Orthorhombic EuRe2AlC from first principles

The starting structure is that of PrOs2SiC (Cmcm), with Pr replaced by Eu, Si replaced by Al, and Os replaced by Re.

Method
VASP relaxed the atoms and the lattice in PBE+U, with PBE PAW potentials (C, Al, Eu, Re), a 520 eV cutoff, Gaussian smearing of 0.1 eV, U = 6 eV on Eu f and 7×7×4 k-points along the computed cell's own vectors. The spins are collinear and spin–orbit coupling is left out, so no moment has an orbital part. An atom's moment is the part within a sphere round it, so the atoms' moments needn't add up to the cell's. In a test, a search of spin orders like the one below ended with antiparallel spins for three in four known antiferromagnets, and with parallel ones for seven in eight ferromagnets.

Computing times, on virtual CPUs of a shared server
Method | k-points | Work | Runs | Total CPU time
PBE+U (VASP) | 7×7×4 | 1 cell of 10 atoms, relaxed | 7 | 41 h
A total includes any relaxation, mostly from another method's geometry, and further runs for band edges, spin states, other properties or references, whose cells and meshes can differ.

The PBE+U formation energy is against the pure elements, each relaxed by the same method, and has no fitted corrections. In a test on known compounds, such values lay typically 0.05 eV per atom from measured enthalpies, and over 0.18 in one case of ten. It doesn't show whether the crystal is stable against other compounds.

Structure
The crystal is orthorhombic, Cmcm (No. 63), with a = 4.196 Å, b = 10.592 Å, c = 7.630 Å. These and the sites are of the conventional cell, and the computed one has 10 atoms.

Element | Site | Position | Spin moment in PBE+U (μB)
C | 4a | 0, 0, 0 | −0.01
Al | 4c | 0, 0.7448, 1/4 | 0.00
Eu | 4c | 0, 0.4657, 1/4 | 6.64
Re | 8f | 0, 0.1802, 0.0641 | −0.03

Results
Net spin moment of the 10-atom cell: PBE+U gives 13.87 μB
Formation energy: PBE+U gives −0.046 eV/atom
Volume: PBE+U gives 16.96 Å³ per atom

In PBE+U the state given has parallel spins, and no gap or one of under 0.1 eV. Its spins started with sizes of 7 μB on Eu. The crystal was first relaxed from a start with parallel spins, and two other patterns of signs were then tried at that geometry. The first state is the one given. The nearest other had antiparallel spins that cancel, and lay within 1 meV per atom of Eu of it, above or below. So small a difference leaves the true order open. The relaxation kept the symmetry of the atoms and their starting spins. Any distortions of under 0.02 Å were then averaged out.